Relaxed structures: YPt2Pd

In YPt2Pd, one Pt atom in 16 was replaced by Al or Ni. All runs used one cell of 32 atoms, in which the atoms and the lattice relaxed.

YPt2Pd (P4/mmm), relaxed in PBEsol:
{"group": "P4/mmm", "cell": {"a": 4.032, "c": 4.12}, "sites": [["Pd", "1c", 0.5, 0.5, 0], ["Pt", "2e", 0, 0.5, 0.5], ["Y", "1a", 0, 0, 0]]}

YPt2Pd (P4/mmm), relaxed in r2SCAN+rVV10:
{"group": "P4/mmm", "cell": {"a": 4.046, "c": 4.143}, "sites": [["Pd", "1c", 0.5, 0.5, 0], ["Pt", "2e", 0, 0.5, 0.5], ["Y", "1a", 0, 0, 0]]}

YPt2Pd (P4/mmm), relaxed in HSE06:
{"group": "P4/mmm", "cell": {"a": 4.042, "c": 4.192}, "sites": [["Pd", "1c", 0.5, 0.5, 0], ["Pt", "2e", 0, 0.5, 0.5], ["Y", "1a", 0, 0, 0]]}

Al substituting for Pt in YPt2Pd (P4/mmm), 1 in 16, relaxed in r2SCAN:
{"group": "Fmmm", "cell": {"a": 8.352, "b": 16.064, "c": 16.427}, "sites": [["Al", "4b", 0, 0, 0.5], ["Pd", "16k", 0.25, 0.1271, 0.25], ["Pd", "16o", 0.2478, 0.1191, 0.5], ["Pt", "4a", 0, 0, 0], ["Pt", "8c", 0, 0.25, 0.25], ["Pt", "8h", 0, 0.2479, 0.5], ["Pt", "8i", 0, 0, 0.2538], ["Pt", "16m", 0, 0.1192, 0.3782], ["Pt", "16m", 0, 0.1272, 0.1245], ["Y", "16j", 0.25, 0.25, 0.1235], ["Y", "16n", 0.2375, 0, 0.1301]]}

Al substituting for Pt in YPt2Pd (P4/mmm), 1 in 16, relaxed in PBEsol:
{"group": "Fmmm", "cell": {"a": 8.27, "b": 15.949, "c": 16.283}, "sites": [["Al", "4a", 0, 0, 0], ["Pd", "16k", 0.25, 0.1269, 0.25], ["Pd", "16o", 0.2479, 0.1198, 0], ["Pt", "4b", 0, 0, 0.5], ["Pt", "8c", 0, 0.25, 0.25], ["Pt", "8h", 0, 0.2483, 0], ["Pt", "8i", 0, 0, 0.2471], ["Pt", "16m", 0, 0.1202, 0.1225], ["Pt", "16m", 0, 0.1267, 0.3756], ["Y", "16j", 0.25, 0.25, 0.1236], ["Y", "16n", 0.239, 0, 0.3702]]}

Al substituting for Pt in YPt2Pd (P4/mmm), 1 in 16, relaxed in r2SCAN+rVV10:
{"group": "Fmmm", "cell": {"a": 8.314, "b": 15.996, "c": 16.352}, "sites": [["Al", "4b", 0, 0, 0.5], ["Pd", "16k", 0.25, 0.127, 0.25], ["Pd", "16o", 0.2478, 0.1193, 0.5], ["Pt", "4a", 0, 0, 0], ["Pt", "8c", 0, 0.25, 0.25], ["Pt", "8h", 0, 0.2481, 0.5], ["Pt", "8i", 0, 0, 0.2534], ["Pt", "16m", 0, 0.1196, 0.3779], ["Pt", "16m", 0, 0.127, 0.1245], ["Y", "16j", 0.25, 0.25, 0.1235], ["Y", "16n", 0.2382, 0, 0.13]]}

Al substituting for Pt in YPt2Pd (P4/mmm), 1 in 16, relaxed in HSE06:
{"group": "Fmmm", "cell": {"a": 8.362, "b": 16.024, "c": 16.377}, "sites": [["Al", "4b", 0, 0, 0.5], ["Pd", "16k", 0.25, 0.1269, 0.25], ["Pd", "16o", 0.2479, 0.119, 0.5], ["Pt", "4a", 0, 0, 0], ["Pt", "8c", 0, 0.25, 0.25], ["Pt", "8h", 0, 0.2479, 0.5], ["Pt", "8i", 0, 0, 0.2539], ["Pt", "16m", 0, 0.1186, 0.3784], ["Pt", "16m", 0, 0.1272, 0.1246], ["Y", "16j", 0.25, 0.25, 0.1236], ["Y", "16n", 0.2367, 0, 0.1304]]}

Ni substituting for Pt in YPt2Pd (P4/mmm), 1 in 16, relaxed in r2SCAN:
{"group": "Fmmm", "cell": {"a": 8.31, "b": 16.211, "c": 16.227}, "sites": [["Ni", "4a", 0, 0, 0], ["Pd", "16k", 0.25, 0.1251, 0.25], ["Pd", "16o", 0.2476, 0.1232, 0], ["Pt", "4b", 0, 0, 0.5], ["Pt", "8c", 0, 0.25, 0.25], ["Pt", "8h", 0, 0.2494, 0], ["Pt", "8i", 0, 0, 0.2499], ["Pt", "16m", 0, 0.1228, 0.1231], ["Pt", "16m", 0, 0.125, 0.3753], ["Y", "16j", 0.25, 0.25, 0.1247], ["Y", "16n", 0.2494, 0, 0.1247]]}

Ni substituting for Pt in YPt2Pd (P4/mmm), 1 in 16, relaxed in PBEsol:
{"group": "Fmmm", "cell": {"a": 8.221, "b": 16.091, "c": 16.097}, "sites": [["Ni", "4b", 0, 0, 0.5], ["Pd", "16j", 0.25, 0.25, 0.1249], ["Pd", "16n", 0.2475, 0, 0.3765], ["Pt", "4a", 0, 0, 0], ["Pt", "8c", 0, 0.25, 0.25], ["Pt", "8h", 0, 0.2497, 0], ["Pt", "8i", 0, 0, 0.2503], ["Pt", "16m", 0, 0.1234, 0.3766], ["Pt", "16m", 0, 0.1247, 0.1248], ["Y", "16k", 0.25, 0.1248, 0.25], ["Y", "16o", 0.2485, 0.1244, 0.5]]}

Ni substituting for Pt in YPt2Pd (P4/mmm), 1 in 16, relaxed in r2SCAN+rVV10:
{"group": "Fmmm", "cell": {"a": 8.27, "b": 16.142, "c": 16.154}, "sites": [["Ni", "4a", 0, 0, 0], ["Pd", "16k", 0.25, 0.1251, 0.25], ["Pd", "16o", 0.2475, 0.1232, 0], ["Pt", "4b", 0, 0, 0.5], ["Pt", "8c", 0, 0.25, 0.25], ["Pt", "8h", 0, 0.2495, 0], ["Pt", "8i", 0, 0, 0.2501], ["Pt", "16m", 0, 0.123, 0.1231], ["Pt", "16m", 0, 0.125, 0.3753], ["Y", "16j", 0.25, 0.25, 0.1247], ["Y", "16n", 0.2491, 0, 0.1246]]}

Ni substituting for Pt in YPt2Pd (P4/mmm), 1 in 16, relaxed in HSE06:
{"group": "Fmmm", "cell": {"a": 8.37, "b": 16.125, "c": 16.141}, "sites": [["Ni", "4b", 0, 0, 0.5], ["Pd", "16k", 0.25, 0.1251, 0.25], ["Pd", "16o", 0.2489, 0.1236, 0.5], ["Pt", "4a", 0, 0, 0], ["Pt", "8c", 0, 0.25, 0.25], ["Pt", "8h", 0, 0.2487, 0.5], ["Pt", "8i", 0, 0, 0.2509], ["Pt", "16m", 0, 0.1221, 0.3773], ["Pt", "16m", 0, 0.1252, 0.1249], ["Y", "16j", 0.25, 0.25, 0.1249], ["Y", "16n", 0.2492, 0, 0.1249]]}
